Relaxed structures: TaCrN2

In TaCrN2, every N atom was replaced by C or P. Each began in the structure of TaCrN2, and the atoms and the lattice relaxed within its symmetry.

TaCrC2 (P3m1), held on the lattice of TaCrN2, spin-polarized, relaxed in PBE (VASP):
{"group": "P3m1", "cell": {"a": 3.149, "c": 5.502}, "sites": [["C", "1a", 0, 0, 0.8548], ["C", "1c", "2/3", "1/3", 0.4], ["Cr", "1a", 0, 0, 0.4985], ["Ta", "1c", "2/3", "1/3", 0.0166]]}
